Relaxed structures: Ta4Mo

Films of Ta4Mo with (100) faces were cut to different thicknesses. Each has the bulk's composition, and bare surfaces. Indices refer to the conventional cell of the ordered crystal (I4/m). On the cubic axes of the simpler crystal in which Mo and Ta aren't told apart, (100) is of the type {210}. The in-plane lattice was held at the bulk's, and all atoms relaxed.

Ta4Mo (I4/m), relaxed in r2SCAN+D3(BJ):
{"group": "I4/m", "cell": {"a": 7.322, "c": 3.226}, "sites": [["Mo", "2a", 0, 0, 0], ["Ta", "8h", 0.0921, 0.7092, 0.5]]}

The (100) surface of Ta4Mo (I4/m), 7.3 Å film, relaxed in r2SCAN:
10
Lattice="7.3558 0 0 0 3.2401 0 0 0 19.6863" pbc="T T F"
Ta 6.713 1.62 6.755
Ta 1.536 0 7.346
Mo 3.592 1.62 8.034
Ta 5.835 0 8.702
Ta 0.699 1.62 9.536
Ta 2.978 0 10.15
Ta 5.198 1.62 10.984
Mo 0.086 0 11.653
Ta 2.141 1.62 12.34
Ta 4.321 0 12.931

The (100) surface of Ta4Mo (I4/m), 7.3 Å film, relaxed in PBEsol:
10
Lattice="7.2978 0 0 0 3.2196 0 0 0 19.6863" pbc="T T F"
Ta 6.648 1.61 6.766
Ta 1.523 0 7.354
Mo 3.569 1.61 8.048
Ta 5.795 0 8.715
Ta 0.699 1.61 9.529
Ta 2.95 0 10.157
Ta 5.151 1.61 10.971
Mo 0.08 0 11.639
Ta 2.126 1.61 12.332
Ta 4.298 0 12.921

The (100) surface of Ta4Mo (I4/m), 7.3 Å film, relaxed in r2SCAN+D3(BJ):
10
Lattice="7.3218 0 0 0 3.2258 0 0 0 19.6863" pbc="T T F"
Ta 6.671 1.613 6.745
Ta 1.531 0 7.34
Mo 3.582 1.613 8.029
Ta 5.811 0 8.703
Ta 0.699 1.613 9.531
Ta 2.962 0 10.156
Ta 5.172 1.613 10.983
Mo 0.079 0 11.657
Ta 2.13 1.613 12.347
Ta 4.312 0 12.941

The (100) surface of Ta4Mo (I4/m), 10.9 Å film, relaxed in r2SCAN:
15
Lattice="7.3558 0 0 0 3.2401 0 0 0 23.3352" pbc="T T F"
Ta 6.733 1.62 6.74
Ta 1.516 0 7.353
Mo 3.565 1.62 8.078
Ta 5.809 0 8.682
Ta 0.666 1.62 9.531
Ta 2.965 0 10.139
Ta 5.211 1.62 10.992
Mo 0 0 11.668
Ta 2.145 1.62 12.343
Ta 4.391 0 13.196
Ta 6.69 1.62 13.804
Ta 1.546 0 14.653
Mo 3.79 1.62 15.257
Ta 5.84 0 15.983
Ta 0.623 1.62 16.595

The (100) surface of Ta4Mo (I4/m), 10.9 Å film, relaxed in PBEsol:
15
Lattice="7.2978 0 0 0 3.2196 0 0 0 23.3352" pbc="T T F"
Ta 6.66 1.61 6.767
Ta 1.502 0 7.368
Mo 3.538 1.61 8.102
Ta 5.768 0 8.711
Ta 0.668 1.61 9.536
Ta 2.931 0 10.158
Ta 5.159 1.61 10.99
Mo 0 0 11.668
Ta 2.139 1.61 12.345
Ta 4.367 0 13.177
Ta 6.63 1.61 13.799
Ta 1.529 0 14.624
Mo 3.759 1.61 15.233
Ta 5.796 0 15.968
Ta 0.638 1.61 16.569

The (100) surface of Ta4Mo (I4/m), 10.9 Å film, relaxed in r2SCAN+D3(BJ):
15
Lattice="7.3218 0 0 0 3.2258 0 0 0 23.3352" pbc="T T F"
Ta 6.688 1.613 6.741
Ta 1.511 0 7.351
Mo 3.553 1.613 8.076
Ta 5.782 0 8.691
Ta 0.664 1.613 9.533
Ta 2.948 0 10.144
Ta 5.182 1.613 10.994
Mo 0 0 11.668
Ta 2.14 1.613 12.341
Ta 4.374 0 13.191
Ta 6.658 1.613 13.802
Ta 1.54 0 14.644
Mo 3.768 1.613 15.259
Ta 5.811 0 15.985
Ta 0.633 1.613 16.594

The (100) surface of Ta4Mo (I4/m), 14.6 Å film, relaxed in r2SCAN:
20
Lattice="7.3558 0 0 0 3.2401 0 0 0 26.9842" pbc="T T F"
Ta 6.727 1.62 6.732
Ta 1.508 0 7.341
Mo 3.565 1.62 8.064
Ta 5.805 0 8.667
Ta 0.66 1.62 9.519
Ta 2.964 0 10.123
Ta 5.207 1.62 10.98
Mo 7.344 0 11.678
Ta 2.129 1.62 12.333
Ta 4.359 0 13.19
Ta 6.675 1.62 13.794
Ta 1.548 0 14.651
Mo 3.69 1.62 15.306
Ta 5.827 0 16.004
Ta 0.714 1.62 16.861
Ta 3.018 0 17.465
Ta 5.229 1.62 18.317
Mo 0.113 0 18.92
Ta 2.17 1.62 19.643
Ta 4.307 0 20.252

The (100) surface of Ta4Mo (I4/m), 14.6 Å film, relaxed in PBEsol:
20
Lattice="7.2978 0 0 0 3.2196 0 0 0 26.9842" pbc="T T F"
Ta 6.655 1.61 6.772
Ta 1.492 0 7.371
Mo 3.538 1.61 8.103
Ta 5.763 0 8.71
Ta 0.659 1.61 9.539
Ta 2.927 0 10.157
Ta 5.15 1.61 10.991
Mo 7.282 0 11.692
Ta 2.121 1.61 12.347
Ta 4.331 0 13.187
Ta 6.616 1.61 13.798
Ta 1.528 0 14.637
Mo 3.665 1.61 15.292
Ta 5.796 0 15.993
Ta 0.722 1.61 16.827
Ta 2.99 0 17.446
Ta 5.184 1.61 18.274
Mo 0.111 0 18.882
Ta 2.157 1.61 19.613
Ta 4.292 0 20.213

The (100) surface of Ta4Mo (I4/m), 14.6 Å film, relaxed in r2SCAN+D3(BJ):
20
Lattice="7.3218 0 0 0 3.2258 0 0 0 26.9842" pbc="T T F"
Ta 6.69 1.613 6.738
Ta 1.507 0 7.347
Mo 3.558 1.613 8.07
Ta 5.779 0 8.681
Ta 0.66 1.613 9.529
Ta 2.948 0 10.137
Ta 5.179 1.613 10.988
Mo 7.309 0 11.683
Ta 2.123 1.613 12.337
Ta 4.34 0 13.19
Ta 6.643 1.613 13.794
Ta 1.538 0 14.647
Mo 3.673 1.613 15.301
Ta 5.804 0 15.997
Ta 0.713 1.613 16.847
Ta 3.001 0 17.456
Ta 5.204 1.613 18.303
Mo 0.103 0 18.914
Ta 2.154 1.613 19.637
Ta 4.293 0 20.246

The (100) surface of Ta4Mo (I4/m), 18.2 Å film, relaxed in r2SCAN:
25
Lattice="7.3558 0 0 0 3.2401 0 0 0 30.6332" pbc="T T F"
Ta 6.71 1.62 6.722
Ta 1.499 0 7.326
Mo 3.555 1.62 8.045
Ta 5.803 0 8.66
Ta 0.656 1.62 9.503
Ta 2.96 0 10.103
Ta 5.199 1.62 10.967
Mo 7.339 0 11.663
Ta 2.124 1.62 12.317
Ta 4.351 0 13.178
Ta 6.675 1.62 13.776
Ta 1.539 0 14.64
Mo 3.678 1.62 15.317
Ta 5.817 0 15.993
Ta 0.681 1.62 16.857
Ta 3.005 0 17.455
Ta 5.232 1.62 18.316
Mo 0.016 0 18.97
Ta 2.156 1.62 19.667
Ta 4.396 0 20.53
Ta 6.7 1.62 21.13
Ta 1.553 0 21.973
Mo 3.8 1.62 22.589
Ta 5.857 0 23.307
Ta 0.646 1.62 23.911

The (100) surface of Ta4Mo (I4/m), 18.2 Å film, relaxed in PBEsol:
25
Lattice="7.2978 0 0 0 3.2196 0 0 0 30.6332" pbc="T T F"
Ta 6.64 1.61 6.776
Ta 1.483 0 7.372
Mo 3.529 1.61 8.1
Ta 5.759 0 8.718
Ta 0.656 1.61 9.538
Ta 2.922 0 10.157
Ta 5.142 1.61 10.992
Mo 7.277 0 11.691
Ta 2.115 1.61 12.35
Ta 4.325 0 13.188
Ta 6.612 1.61 13.797
Ta 1.513 0 14.637
Mo 3.649 1.61 15.317
Ta 5.785 0 15.996
Ta 0.686 1.61 16.837
Ta 2.973 0 17.445
Ta 5.183 1.61 18.284
Mo 0.02 0 18.942
Ta 2.155 1.61 19.642
Ta 4.376 0 20.476
Ta 6.642 1.61 21.096
Ta 1.539 0 21.915
Mo 3.768 1.61 22.533
Ta 5.814 0 23.261
Ta 0.658 1.61 23.857

The (100) surface of Ta4Mo (I4/m), 18.2 Å film, relaxed in r2SCAN+D3(BJ):
25
Lattice="7.3218 0 0 0 3.2258 0 0 0 30.6332" pbc="T T F"
Ta 6.668 1.613 6.736
Ta 1.493 0 7.341
Mo 3.543 1.613 8.06
Ta 5.774 0 8.683
Ta 0.654 1.613 9.521
Ta 2.942 0 10.125
Ta 5.169 1.613 10.982
Mo 7.303 0 11.676
Ta 2.116 1.613 12.329
Ta 4.331 0 13.187
Ta 6.641 1.613 13.785
Ta 1.528 0 14.641
Mo 3.661 1.613 15.317
Ta 5.794 0 15.992
Ta 0.681 1.613 16.848
Ta 2.99 0 17.446
Ta 5.206 1.613 18.304
Mo 0.019 0 18.957
Ta 2.153 1.613 19.651
Ta 4.38 0 20.508
Ta 6.668 1.613 21.112
Ta 1.548 0 21.95
Mo 3.779 1.613 22.573
Ta 5.828 0 23.293
Ta 0.653 1.613 23.897
